Computed properties of Mg4IBr7 (Cm)

Mg4IBr7 was modelled from CaBr2 (Pnnm) by replacing 12.5% of the Br by I in an ordered pattern, then replacing Ca by Mg.

How was it computed?
r2SCAN: meta-GGA DFT (VASP), gave the structure
PBE0: hybrid DFT (VASP), at the r2SCAN geometry
PBEsol: plane-wave DFT (GPAW), relaxed for itself

Computing times, on virtual CPUs of a shared server
Method | k-points | One run
r2SCAN (VASP) | 4×4×4 | not given
r2SCAN (GPAW) | 4×4×4 | 4.1 min on 8 CPUs
PBEsol (GPAW) | 4×4×4 | 4.8 min on 2 CPUs
PBE0 (VASP) | 2×2×2 | not given
One run is the wall time to compute the 12-atom cell from scratch, at fixed geometry with those k-points, plus any analysis of its bands, orbitals and charges, which differs between methods.

Spin-orbit coupling is left out of the properties listed below, though the crystal holds I. The formation energy's elemental references include the Br2 molecule and the I2 molecule.

Where are the atoms?
The crystal is monoclinic (Cm). Its primitive cell in fractional coordinates:
a, b, c = 7.411, 7.411, 7.721 Å; α, β, γ = 75.34°, 73.13°, 115.72°
Mg 0.9975 0.9848 0.0178
Mg 0.5003 0.5103 0.9894
Mg 0.7407 0.2498 0.4956
Mg 0.2545 0.7636 0.4956
I 0.0391 0.2975 0.6634
Br 0.529 0.8074 0.6636
Br 0.9665 0.6968 0.3367
Br 0.4732 0.198 0.3288
Br 0.447 0.2176 0.8384
Br 0.944 0.7146 0.8384
Br 0.0547 0.2804 0.1661
Br 0.5535 0.7792 0.1661

What does the calculation predict?
Property | Method and value
Band gap (eV) | r2SCAN gives 3.67, PBE0 gives 4.73, PBEsol gives 2.88
Formation energy (eV/atom) | r2SCAN gives −1.716, PBEsol gives −1.555
Volume per atom (Å³) | r2SCAN gives 27.37, PBEsol gives 26.80
Harmonic-mean electron mass (m_e) | r2SCAN gives 0.310, PBEsol gives 0.274

In r2SCAN the gap is direct; the valence edge is mainly I p and Br p; the conduction edge is mainly Mg s and Br s.

What is known of its stability?
At 0 K, the machine-learned potential PET-OMAD-S finds no imaginary vibration at the zone centre.